Relaxed structures: Ti2CN

The amount of Se in Ti2CN was varied, by putting it in place of one N atom in cells of 28 and 16 atoms. In each cell the atoms and the lattice relaxed.

Ti2CN (R-3m), relaxed in r2SCAN+D3(BJ)-ATM+SOC:
{"group": "R-3m", "cell": {"a": 3.015, "c": 14.82}, "sites": [["C", "3b", 0, 0, 0.5], ["N", "3a", 0, 0, 0], ["Ti", "6c", 0, 0, 0.2492]]}

Se substituting for N in Ti2CN (R-3m), 14.3% Se, relaxed in r2SCAN:
{"group": "R-3", "cell": {"a": 8.142, "c": 15.136}, "sites": [["C", "3b", 0, 0, 0.5], ["C", "18f", 0.0544, 0.8154, 0.1654], ["N", "18f", 0.0441, 0.8099, 0.6659], ["Se", "3a", 0, 0, 0], ["Ti", "6c", 0, 0, 0.2504], ["Ti", "18f", 0.0431, 0.8082, 0.417], ["Ti", "18f", 0.0476, 0.7868, 0.9094]]}

Se substituting for N in Ti2CN (R-3m), 14.3% Se, relaxed in PBEsol:
{"group": "R-3", "cell": {"a": 8.081, "c": 15.011}, "sites": [["C", "3b", 0, 0, 0.5], ["C", "18f", 0.0544, 0.816, 0.165], ["N", "18f", 0.0443, 0.8097, 0.666], ["Se", "3a", 0, 0, 0], ["Ti", "6c", 0, 0, 0.2504], ["Ti", "18f", 0.0433, 0.8081, 0.4168], ["Ti", "18f", 0.0491, 0.7875, 0.91]]}

Se substituting for N in Ti2CN (R-3m), 14.3% Se, relaxed in r2SCAN+D3(BJ)-ATM+SOC:
{"group": "R-3", "cell": {"a": 8.12, "c": 15.096}, "sites": [["C", "3b", 0, 0, 0.5], ["C", "18f", 0.0543, 0.8155, 0.1653], ["N", "18f", 0.0441, 0.8098, 0.6659], ["Se", "3a", 0, 0, 0], ["Ti", "6c", 0, 0, 0.2503], ["Ti", "18f", 0.0431, 0.8082, 0.4169], ["Ti", "18f", 0.0479, 0.787, 0.9095]]}

Se substituting for N in Ti2CN (R-3m), 25% Se, relaxed in r2SCAN:
{"group": "R-3m", "cell": {"a": 6.231, "c": 15.374}, "sites": [["C", "3b", 0, 0, 0.5], ["C", "9d", 0, 0.5, 0.5], ["N", "9e", 0, 0.5, 0], ["Se", "3a", 0, 0, 0], ["Ti", "6c", 0, 0, 0.2484], ["Ti", "18h", 0.0247, 0.5124, 0.243]]}

Se substituting for N in Ti2CN (R-3m), 25% Se, relaxed in PBEsol:
{"group": "R-3m", "cell": {"a": 6.186, "c": 15.24}, "sites": [["C", "3b", 0, 0, 0.5], ["C", "9d", 0, 0.5, 0.5], ["N", "9e", 0, 0.5, 0], ["Se", "3a", 0, 0, 0], ["Ti", "6c", 0, 0, 0.2489], ["Ti", "18h", 0.0247, 0.5123, 0.2434]]}

Se substituting for N in Ti2CN (R-3m), 25% Se, relaxed in r2SCAN+D3(BJ)-ATM+SOC:
{"group": "R-3m", "cell": {"a": 6.214, "c": 15.329}, "sites": [["C", "3b", 0, 0, 0.5], ["C", "9d", 0, 0.5, 0.5], ["N", "9e", 0, 0.5, 0], ["Se", "3a", 0, 0, 0], ["Ti", "6c", 0, 0, 0.2484], ["Ti", "18h", 0.0247, 0.5124, 0.2431]]}
